Relaxed structures: BiSBr

Biaxial strain was applied to BiSBr in the (100) plane. Positive strain is tensile. The atoms and the rest of the lattice relaxed, so that the only stress is the imposed one.

BiSBr (Pnma), relaxed in PBE+D3(BJ) (VASP):
{"group": "Pnma", "cell": {"a": 8.153, "b": 4.054, "c": 9.73}, "sites": [["Bi", "4c", 0.1421, 0.75, 0.132], ["Br", "4c", 0.0097, 0.75, 0.672], ["S", "4c", 0.1671, 0.25, 0.9454]]}

BiSBr (Pnma), relaxed in revPBE+D3(BJ) (GPAW):
{"group": "Pnma", "cell": {"a": 8.076, "b": 4.046, "c": 9.551}, "sites": [["Bi", "4c", 0.1497, 0.75, 0.131], ["Br", "4c", 0.0043, 0.75, 0.6688], ["S", "4c", 0.1651, 0.25, 0.9413]]}

BiSBr (Pnma), relaxed in PBE+D3 (CP2K):
{"group": "Pnma", "cell": {"a": 8.444, "b": 4.165, "c": 9.585}, "sites": [["Bi", "4c", 0.1369, 0.75, 0.1347], ["Br", "4c", 0.0025, 0.25, 0.3334], ["S", "4c", 0.1628, 0.25, 0.9448]]}

BiSBr (Pnma), -1.5% biaxial strain in the (100) plane, relaxed in PBE+D3(BJ) (VASP):
{"group": "Pnma", "cell": {"a": 8.257, "b": 3.993, "c": 9.584}, "sites": [["Bi", "4c", 0.1415, 0.75, 0.1344], ["Br", "4c", 0.0107, 0.75, 0.6667], ["S", "4c", 0.1647, 0.25, 0.943]]}

BiSBr (Pnma), -1.5% biaxial strain in the (100) plane, relaxed in PBE+D3 (CP2K):
{"group": "Pnma", "cell": {"a": 8.556, "b": 4.102, "c": 9.438}, "sites": [["Bi", "4c", 0.1364, 0.75, 0.1371], ["Br", "4c", 0.0017, 0.25, 0.3382], ["S", "4c", 0.1606, 0.25, 0.9422]]}

BiSBr (Pnma), -3% biaxial strain in the (100) plane, relaxed in PBE+D3(BJ) (VASP):
{"group": "Pnma", "cell": {"a": 8.359, "b": 3.933, "c": 9.438}, "sites": [["Bi", "4c", 0.1411, 0.75, 0.1369], ["Br", "4c", 0.0117, 0.75, 0.662], ["S", "4c", 0.1625, 0.25, 0.9406]]}

BiSBr (Pnma), -3% biaxial strain in the (100) plane, relaxed in PBE+D3 (CP2K):
{"group": "Pnma", "cell": {"a": 8.667, "b": 4.04, "c": 9.294}, "sites": [["Bi", "4c", 0.1362, 0.75, 0.1392], ["Br", "4c", 0.0012, 0.25, 0.3425], ["S", "4c", 0.1584, 0.25, 0.9394]]}

BiSBr (Pnma), -4.5% biaxial strain in the (100) plane, relaxed in PBE+D3(BJ) (VASP):
{"group": "Pnma", "cell": {"a": 8.467, "b": 3.872, "c": 9.292}, "sites": [["Bi", "4c", 0.1403, 0.75, 0.1394], ["Br", "4c", 0.0132, 0.75, 0.6579], ["S", "4c", 0.1603, 0.25, 0.9383]]}

BiSBr (Pnma), -4.5% biaxial strain in the (100) plane, relaxed in revPBE+D3(BJ) (GPAW):
{"group": "Pnma", "cell": {"a": 8.382, "b": 3.864, "c": 9.121}, "sites": [["Bi", "4c", 0.148, 0.75, 0.1381], ["Br", "4c", 0.007, 0.75, 0.6562], ["S", "4c", 0.1583, 0.25, 0.9343]]}

BiSBr (Pnma), -4.5% biaxial strain in the (100) plane, relaxed in PBE+D3 (CP2K):
{"group": "Pnma", "cell": {"a": 8.783, "b": 3.978, "c": 9.15}, "sites": [["Bi", "4c", 0.1363, 0.75, 0.1409], ["Br", "4c", 0.0015, 0.25, 0.3463], ["S", "4c", 0.156, 0.25, 0.9362]]}

BiSBr (Pnma), -4.5% biaxial strain in the (100) plane, other dimensions held, relaxed in PBE+D3(BJ) (VASP):
{"group": "Pnma", "cell": {"a": 8.153, "b": 3.872, "c": 9.292}, "sites": [["Bi", "4c", 0.1518, 0.75, 0.1349], ["Br", "4c", 0.0084, 0.75, 0.6595], ["S", "4c", 0.1627, 0.25, 0.9356]]}

BiSBr (Pnma), -4.5% biaxial strain in the (100) plane, other dimensions held, relaxed in PBE+D3 (CP2K):
{"group": "Pnma", "cell": {"a": 8.445, "b": 3.978, "c": 9.15}, "sites": [["Bi", "4c", 0.1454, 0.75, 0.1383], ["Br", "4c", 0.0004, 0.25, 0.3442], ["S", "4c", 0.1591, 0.25, 0.9359]]}
